Relaxed structures: NbMoS4

In NbMoS4, one S atom in 24 (site 1 of 4) was replaced by As or Bi. All runs used one cell of 36 atoms, in which the atoms and the lattice relaxed.

As substituting for S (site 1 of 4) in NbMoS4 (Cm), 1 in 24, relaxed in r2SCAN+D3(BJ):
36
Lattice="5.2729 -4.8972 5.5148 -5.2729 -4.8972 -5.5148 6.8586 -4.8972 -5.6948" pbc="T T T"
S 2.839 -9.789 -9.102
Mo 1.196 -8.162 -8.407
S 5.456 -13.059 -6.87
S 5.465 -9.803 -6.864
S 5.465 -6.52 -6.864
S -0.593 -8.162 -6.778
S 2.461 -8.162 -6.348
Nb 0.805 -6.515 -5.612
S 5.084 -11.421 -4.006
S 5.101 -8.162 -4.013
S 5.084 -4.902 -4.006
S -0.984 -6.55 -3.928
S 8.112 -11.432 -3.587
S 8.103 -8.162 -3.59
S 2.048 -9.776 -3.499
S 2.048 -6.548 -3.499
S 2.01 -3.265 -3.496
Mo 6.477 -9.805 -2.871
Mo 6.477 -6.519 -2.871
Mo 0.404 -8.162 -2.776
Mo 0.395 -4.909 -2.808
S 4.677 -9.784 -1.266
S 4.677 -6.54 -1.266
S 7.771 -9.794 -0.832
S 7.771 -6.529 -0.832
S 1.685 -8.162 -0.73
S 1.679 -4.904 -0.744
S 1.679 -1.625 -0.744
Nb 6.109 -8.162 -0.136
Nb 6.078 -4.912 -0.097
Nb 0.008 -9.779 -0.012
Nb 0.008 -6.545 -0.012
Nb 0.02 -3.265 -0.024
As 4.094 -8.162 1.623
S 4.288 -4.877 1.587
Mo 5.668 -6.518 2.707

As substituting for S (site 1 of 4) in NbMoS4 (Cm), 1 in 24, relaxed in PBE+D3(BJ):
36
Lattice="5.1328 -4.8548 5.4521 -5.1328 -4.8548 -5.4521 6.6938 -4.8548 -5.6468" pbc="T T T"
S 2.828 -9.699 -9.014
Mo 1.174 -8.091 -8.326
S 5.278 -12.946 -6.82
S 5.282 -9.714 -6.822
S 5.282 -6.469 -6.822
S -0.618 -8.091 -6.704
S 2.458 -8.091 -6.28
Nb 0.796 -6.455 -5.539
S 4.902 -11.323 -3.978
S 4.922 -8.091 -3.989
S 4.902 -4.86 -3.978
S -1.009 -6.488 -3.89
S 7.961 -11.339 -3.562
S 7.951 -8.091 -3.569
S 2.067 -9.696 -3.452
S 2.067 -6.487 -3.452
S 2.042 -3.237 -3.451
Mo 6.316 -9.72 -2.854
Mo 6.316 -6.463 -2.854
Mo 0.406 -8.091 -2.761
Mo 0.401 -4.861 -2.795
S 4.514 -9.696 -1.255
S 4.514 -6.487 -1.255
S 7.629 -9.705 -0.833
S 7.629 -6.478 -0.833
S 1.686 -8.091 -0.714
S 1.691 -4.862 -0.738
S 1.691 -1.611 -0.738
Nb 5.966 -8.091 -0.106
Nb 5.929 -4.873 -0.087
Nb 0.001 -9.704 -0.009
Nb 0.001 -6.479 -0.009
Nb 0.016 -3.237 -0.031
As 3.89 -8.091 1.583
S 4.124 -4.84 1.562
Mo 5.534 -6.467 2.657

As substituting for S (site 1 of 4) in NbMoS4 (Cm), 1 in 24, relaxed in r2SCAN+rVV10:
36
Lattice="5.3074 -4.9051 5.5292 -5.3074 -4.9051 -5.5292 6.8952 -4.9051 -5.7018" pbc="T T T"
S 2.843 -9.804 -9.119
Mo 1.199 -8.175 -8.422
S 5.491 -13.08 -6.879
S 5.5 -9.819 -6.871
S 5.5 -6.531 -6.871
S -0.595 -8.175 -6.793
S 2.466 -8.175 -6.36
Nb 0.805 -6.528 -5.624
S 5.12 -11.441 -4.009
S 5.135 -8.175 -4.016
S 5.12 -4.91 -4.009
S -0.986 -6.56 -3.935
S 8.15 -11.451 -3.59
S 8.142 -8.175 -3.592
S 2.05 -9.793 -3.506
S 2.05 -6.557 -3.506
S 2.007 -3.27 -3.503
Mo 6.513 -9.82 -2.873
Mo 6.513 -6.53 -2.873
Mo 0.404 -8.175 -2.781
Mo 0.394 -4.92 -2.809
S 4.71 -9.802 -1.268
S 4.71 -6.548 -1.268
S 7.807 -9.811 -0.83
S 7.807 -6.539 -0.83
S 1.689 -8.175 -0.733
S 1.682 -4.912 -0.745
S 1.682 -1.629 -0.745
Nb 6.141 -8.175 -0.137
Nb 6.113 -4.918 -0.095
Nb 0.01 -9.795 -0.012
Nb 0.01 -6.555 -0.012
Nb 0.02 -3.27 -0.023
As 4.134 -8.175 1.628
S 4.322 -4.885 1.594
Mo 5.701 -6.525 2.72

Bi substituting for S (site 1 of 4) in NbMoS4 (Cm), 1 in 24, relaxed in r2SCAN+D3(BJ):
36
Lattice="5.4128 -4.8827 5.4717 -5.4128 -4.8827 -5.4717 7.0432 -4.8827 -5.6521" pbc="T T T"
S 2.815 -9.782 -9.035
Mo 1.19 -8.138 -8.347
S 5.636 -13.021 -6.856
S 5.67 -9.717 -6.9
S 5.67 -6.559 -6.9
S -0.559 -8.138 -6.699
S 2.508 -8.138 -6.316
Nb 7.009 -11.38 -5.676
Nb 0.871 -9.794 -5.557
Nb 0.871 -6.482 -5.557
S 5.215 -11.377 -3.987
S 5.257 -8.138 -4.024
S 5.215 -4.899 -3.987
S -0.919 -6.482 -3.913
S 8.228 -11.376 -3.563
S 8.258 -8.138 -3.556
S 2.126 -9.741 -3.441
S 2.126 -6.535 -3.441
S 2.159 -3.255 -3.446
Mo 6.613 -9.756 -2.851
Mo 6.613 -6.52 -2.851
Mo 0.433 -8.138 -2.776
Mo 0.532 -4.873 -2.791
S 4.85 -9.732 -1.193
S 4.85 -6.544 -1.193
S 7.973 -9.75 -0.837
S 7.973 -6.525 -0.837
S 1.642 -8.138 -0.702
S 1.725 -4.908 -0.711
S 1.725 -1.602 -0.711
Nb 12.421 -9.779 -0.204
Nb 0.044 -3.255 -0.062
Nb 6.354 -8.138 -0.049
Bi 3.708 -8.138 1.614
S 4.494 -4.911 1.558
Mo 5.945 -6.52 2.681

Bi substituting for S (site 1 of 4) in NbMoS4 (Cm), 1 in 24, relaxed in PBE+D3(BJ):
36
Lattice="5.2838 -4.8439 5.4296 -5.2838 -4.8439 -5.4296 6.881 -4.8439 -5.6143" pbc="T T T"
S 2.792 -9.702 -8.97
Mo 1.16 -8.073 -8.279
S 5.489 -9.639 -6.852
S 5.489 -6.507 -6.852
S 5.454 -12.917 -6.813
S -0.598 -8.073 -6.647
S 2.502 -8.073 -6.267
Nb 6.842 -11.282 -5.639
Nb 0.853 -9.714 -5.513
Nb 0.853 -6.432 -5.513
S 5.044 -11.287 -3.96
S 5.085 -8.073 -3.998
S 5.044 -4.86 -3.96
S -0.948 -6.428 -3.886
S 8.075 -11.289 -3.54
S 8.117 -8.073 -3.532
S 2.131 -9.664 -3.416
S 2.131 -6.483 -3.416
S 2.168 -3.229 -3.413
Mo 6.46 -9.673 -2.83
Mo 0.422 -8.073 -2.766
Mo 6.46 -6.473 -2.83
Mo 0.531 -4.841 -2.761
S 4.687 -9.657 -1.19
S 4.687 -6.49 -1.19
S 7.838 -9.674 -0.832
S 7.838 -6.472 -0.832
S 1.639 -8.073 -0.704
S 1.741 -4.869 -0.697
S 1.741 -1.59 -0.697
Nb 12.126 -9.708 -0.21
Nb 0.042 -3.229 -0.057
Nb 6.213 -8.073 -0.044
Bi 3.588 -8.073 1.535
S 4.336 -4.875 1.543
Mo 5.814 -6.462 2.669

Bi substituting for S (site 1 of 4) in NbMoS4 (Cm), 1 in 24, relaxed in r2SCAN+rVV10:
36
Lattice="5.4536 -4.8907 5.4826 -5.4536 -4.8907 -5.4826 7.0897 -4.8907 -5.6568" pbc="T T T"
S 2.823 -9.799 -9.047
Mo 1.196 -8.151 -8.358
S 5.682 -13.042 -6.862
S 5.714 -9.733 -6.907
S 5.714 -6.569 -6.907
S -0.557 -8.151 -6.71
S 2.514 -8.151 -6.325
Nb 7.057 -11.399 -5.681
Nb 0.874 -9.809 -5.565
Nb 0.874 -6.493 -5.565
S 5.26 -11.397 -3.99
S 5.3 -8.151 -4.027
S 5.26 -4.906 -3.99
S -0.918 -6.494 -3.92
S 8.277 -11.394 -3.564
S 8.306 -8.151 -3.557
S 2.159 -3.26 -3.451
S 2.13 -9.757 -3.446
S 2.13 -6.545 -3.446
Mo 6.657 -9.772 -2.852
Mo 6.657 -6.531 -2.852
Mo 0.435 -8.151 -2.779
Mo 0.532 -4.884 -2.796
S 4.892 -9.749 -1.192
S 4.892 -6.554 -1.192
S 8.019 -9.766 -0.834
S 8.019 -6.536 -0.834
S 1.647 -8.151 -0.702
S 1.727 -4.915 -0.712
S 1.727 -1.606 -0.712
Nb 12.51 -9.794 -0.198
Nb 0.043 -3.26 -0.062
Nb 6.396 -8.151 -0.047
Bi 3.745 -8.151 1.626
S 4.535 -4.917 1.563
Mo 5.985 -6.528 2.687
